Relaxed structures: Cu2RhSe4

One point defect at a time was put into Cu2RhSe4: Se vacancy (next to 2 Cu and 2 Rh); Se vacancy (next to 2 Cu, 1 Rh and 1 Se); N interstitial. The perfect cell has 28 atoms. Its lattice was held, and the atoms relaxed.

A neutral Se vacancy (next to 2 Cu and 2 Rh) in Cu2RhSe4 (P2/m), 28-atom cell, relaxed in r2SCAN:
27
Lattice="0 -7.6734 0 3.4875 -3.8367 5.7941 -8.4969 0 5.928" pbc="T T T"
Se -0.582 -3.837 1.489
Cu -2.98 -3.837 2.198
Cu 0.453 -3.837 3.608
Cu 0.405 -7.673 3.965
Se -1.938 -7.673 4.197
Se -1.93 -3.837 4.318
Se 1.289 -9.648 4.837
Se 1.289 -5.699 4.837
Se -4.748 -5.768 4.913
Se -4.748 -1.906 4.913
Rh -2.486 -5.761 5.818
Rh -2.486 -1.912 5.818
Se -0.233 -9.592 6.779
Se -0.233 -5.755 6.779
Se -6.242 -5.738 6.908
Se -6.242 -1.935 6.908
Se -3.033 -7.673 7.365
Se -3.032 -3.837 7.352
Cu -5.417 -7.673 8.051
Cu -5.417 -3.837 8.092
Cu 0.125 -3.837 8.129
Cu -1.981 -7.673 9.489
Cu -2.095 -3.837 9.541
Se -4.413 -7.673 10.211
Se -4.431 -3.837 10.266
Rh -4.963 -9.53 11.671
Rh -4.963 -5.817 11.671

A neutral Se vacancy (next to 2 Cu and 2 Rh) in Cu2RhSe4 (P2/m), 28-atom cell, relaxed in PBEsol:
27
Lattice="0 -7.6894 0 3.5218 -3.8447 5.7204 -8.2565 0 5.6574" pbc="T T T"
Se -0.603 -3.845 1.446
Cu -2.977 -3.845 2.153
Cu -3.218 -7.689 2.256
Cu 0.598 -3.845 3.485
Cu 0.621 -7.689 3.653
Se -1.737 -7.689 4.073
Se -1.78 -3.845 4.204
Se 1.364 -9.652 4.706
Se -4.563 -5.786 4.682
Se 1.364 -5.727 4.706
Se -4.563 -1.903 4.682
Rh -2.347 -5.776 5.647
Rh -2.347 -1.913 5.647
Se -0.145 -9.619 6.661
Se -6.072 -5.764 6.709
Se -0.145 -5.76 6.661
Se -6.072 -1.925 6.709
Se -2.927 -7.689 7.141
Se -2.93 -3.845 7.131
Cu -5.314 -7.689 7.872
Cu -5.292 -3.845 7.87
Cu -1.745 -7.689 9.211
Cu -1.884 -3.845 9.277
Se -4.128 -7.689 9.935
Se -4.183 -3.845 9.993
Rh -4.705 -9.565 11.35
Rh -4.705 -5.814 11.35

A neutral Se vacancy (next to 2 Cu, 1 Rh and 1 Se) in Cu2RhSe4 (P2/m), 28-atom cell, relaxed in r2SCAN:
27
Lattice="0 -7.6734 0 3.4875 -3.8367 5.7941 -8.4969 0 5.928" pbc="T T T"
Se -0.537 -7.655 1.474
Se -0.537 -3.855 1.474
Cu -2.951 -7.658 2.195
Cu -2.951 -3.852 2.195
Cu 0.442 -7.661 3.632
Cu 0.442 -3.849 3.632
Se -1.958 -7.643 4.341
Se -1.958 -3.867 4.341
Se 1.23 -9.592 4.804
Se 1.216 -5.755 4.839
Se -4.725 -1.918 4.784
Se -4.923 -5.755 5.206
Rh 3.408 -9.592 5.739
Rh -2.524 -1.918 5.823
Rh -2.541 -5.755 5.89
Se -6.246 -1.918 6.749
Se -0.264 -9.592 6.799
Se -0.258 -5.755 6.809
Se -3.075 -7.695 7.378
Se -3.075 -3.815 7.378
Cu -5.398 -7.987 8.171
Cu -5.398 -3.523 8.171
Cu -1.967 -11.34 9.495
Cu -1.967 -7.844 9.495
Se -4.417 -7.686 10.241
Se -4.417 -3.824 10.241
Rh -5.021 -5.755 11.687

A neutral Se vacancy (next to 2 Cu, 1 Rh and 1 Se) in Cu2RhSe4 (P2/m), 28-atom cell, relaxed in PBEsol:
27
Lattice="0 -7.6894 0 3.5218 -3.8447 5.7204 -8.2565 0 5.6574" pbc="T T T"
Se -0.538 -7.671 1.431
Se -0.538 -3.863 1.431
Cu -2.93 -7.696 2.138
Cu -2.93 -3.838 2.138
Cu 0.582 -7.698 3.521
Cu 0.582 -3.836 3.521
Se -1.8 -7.662 4.225
Se -1.8 -3.872 4.225
Se -4.524 -1.922 4.546
Se 1.334 -9.612 4.716
Se 1.31 -5.767 4.692
Se -4.777 -5.767 4.949
Rh -2.421 -5.767 5.708
Rh -2.383 -1.922 5.661
Se -6.052 -1.922 6.525
Se -0.19 -9.612 6.722
Se -0.183 -5.767 6.67
Se -2.977 -7.708 7.145
Se -2.977 -3.826 7.145
Cu -5.295 -7.997 7.975
Cu -5.295 -3.537 7.975
Cu -1.721 -11.404 9.184
Cu -1.721 -7.819 9.184
Se -4.113 -7.697 9.948
Se -4.113 -3.838 9.948
Rh -4.753 -9.612 11.338
Rh -4.741 -5.767 11.343

A neutral N interstitial in Cu2RhSe4 (P2/m), 28-atom cell, relaxed in r2SCAN:
29
Lattice="0 -7.6734 0 3.4875 -3.8367 5.7941 -8.4969 0 5.928" pbc="T T T"
Rh 0.002 -5.707 0.08
Rh 0.002 -1.958 0.08
Se -0.575 -7.669 1.524
Se -0.828 -3.832 1.454
Cu -2.947 -7.669 2.172
N -0.413 -3.832 3.232
Cu 0.408 -7.669 3.635
Cu 1.416 -3.832 3.794
Se -2.039 -3.832 4.185
Se -1.961 -7.669 4.306
Se 1.261 -9.438 4.93
Se 1.261 -5.9 4.93
Se -4.8 -5.762 4.865
Se -4.8 -1.902 4.865
Rh -2.509 -5.747 5.776
Rh -2.509 -1.917 5.776
Se -0.315 -9.641 6.781
Se -0.315 -5.697 6.781
Se -6.227 -5.763 6.898
Se -6.227 -1.902 6.898
Se -3.084 -7.669 7.306
Se -3.059 -3.832 7.315
Cu -5.349 -3.832 7.932
Cu 0.138 -7.669 7.996
Cu -5.436 -7.669 8.088
Cu -2.062 -3.832 9.447
Cu -2.104 -7.669 9.488
Se -4.43 -7.669 10.233
Se -4.605 -3.832 10.21

A neutral N interstitial in Cu2RhSe4 (P2/m), 28-atom cell, relaxed in PBEsol:
29
Lattice="0 -7.6894 0 3.5218 -3.8447 5.7204 -8.2565 0 5.6574" pbc="T T T"
Rh 0.005 -5.719 0.07
Rh 0.005 -1.962 0.07
Se -0.84 -3.84 1.375
Se -0.594 -7.685 1.458
Cu -2.945 -7.685 2.133
N -0.369 -3.84 3.139
Cu 0.553 -7.685 3.49
Cu 1.422 -3.84 3.711
Se -1.975 -3.84 4.087
Se -1.807 -7.685 4.187
Se -4.612 -5.778 4.655
Se -4.612 -1.903 4.655
Se 1.351 -9.468 4.787
Se 1.351 -5.901 4.787
Rh -2.374 -5.755 5.611
Rh -2.374 -1.926 5.611
Se -0.22 -9.663 6.657
Se -6.044 -5.769 6.699
Se -0.22 -5.707 6.657
Se -6.044 -1.911 6.699
Se -2.953 -7.685 7.097
Se -2.898 -3.84 7.103
Cu -5.145 -3.84 7.664
Cu 0.263 -7.685 7.811
Cu -5.292 -7.685 7.869
Cu -1.858 -7.685 9.234
Cu -1.809 -3.84 9.188
Se -4.144 -7.685 9.938
Se -4.266 -3.84 9.915
